Relaxed structures: SrMoF6

In SrMoF6, every Mo atom was replaced by V, Cr or W. Each began in the structure of SrMoF6, and the atoms and the lattice relaxed within its symmetry.

SrMoF6 (Fm-3m), spin-polarized, relaxed in PBEsol (our DFT code):
{"group": "Fm-3m", "cell": {"a": 8.695}, "sites": [["F", "24e", 0, 0, 0.2754], ["Mo", "4b", 0, 0, 0.5], ["Sr", "4a", 0, 0, 0]]}

SrMoF6 (Fm-3m), spin-polarized, relaxed in MS-B86bl (VASP):
{"group": "Fm-3m", "cell": {"a": 8.863}, "sites": [["F", "24e", 0, 0, 0.2772], ["Mo", "4b", 0, 0, 0.5], ["Sr", "4a", 0, 0, 0]]}

SrMoF6 (Fm-3m), spin-polarized, relaxed in WC (SIESTA):
{"group": "Fm-3m", "cell": {"a": 8.708}, "sites": [["F", "24e", 0, 0, 0.2751], ["Mo", "4b", 0, 0, 0.5], ["Sr", "4a", 0, 0, 0]]}

SrVF6 (Fm-3m), spin-polarized, relaxed in MS-B86bl (VASP):
{"group": "Fm-3m", "cell": {"a": 8.647}, "sites": [["F", "24e", 0, 0, 0.2843], ["Sr", "4a", 0, 0, 0], ["V", "4b", 0, 0, 0.5]]}

SrCrF6 (Fm-3m), spin-polarized, relaxed in MS-B86bl (VASP):
{"group": "Fm-3m", "cell": {"a": 8.599}, "sites": [["Cr", "4b", 0, 0, 0.5], ["F", "24e", 0, 0, 0.2855], ["Sr", "4a", 0, 0, 0]]}

SrWF6 (Fm-3m), relaxed in r2SCAN (our DFT code):
{"group": "Fm-3m", "cell": {"a": 8.744}, "sites": [["F", "24e", 0, 0, 0.2754], ["Sr", "4a", 0, 0, 0], ["W", "4b", 0, 0, 0.5]]}

SrWF6 (Fm-3m), relaxed in MS-B86bl (VASP):
{"group": "Fm-3m", "cell": {"a": 8.876}, "sites": [["F", "24e", 0, 0, 0.2766], ["Sr", "4a", 0, 0, 0], ["W", "4b", 0, 0, 0.5]]}

SrWF6 (Fm-3m), relaxed in WC (SIESTA):
{"group": "Fm-3m", "cell": {"a": 8.723}, "sites": [["F", "24e", 0, 0, 0.2745], ["Sr", "4a", 0, 0, 0], ["W", "4b", 0, 0, 0.5]]}

SrVF6 (Fm-3m), held on the lattice of SrMoF6, spin-polarized, relaxed in PBEsol (our DFT code):
{"group": "Fm-3m", "cell": {"a": 8.695}, "sites": [["F", "24e", 0, 0, 0.2863], ["Sr", "4a", 0, 0, 0], ["V", "4b", 0, 0, 0.5]]}

SrVF6 (Fm-3m), held on the lattice of SrMoF6, spin-polarized, relaxed in r2SCAN (our DFT code):
{"group": "Fm-3m", "cell": {"a": 8.735}, "sites": [["F", "24e", 0, 0, 0.2871], ["Sr", "4a", 0, 0, 0], ["V", "4b", 0, 0, 0.5]]}

SrVF6 (Fm-3m), held on the lattice of SrMoF6, spin-polarized, relaxed in MS-B86bl (VASP):
{"group": "Fm-3m", "cell": {"a": 8.864}, "sites": [["F", "24e", 0, 0, 0.2879], ["Sr", "4a", 0, 0, 0], ["V", "4b", 0, 0, 0.5]]}
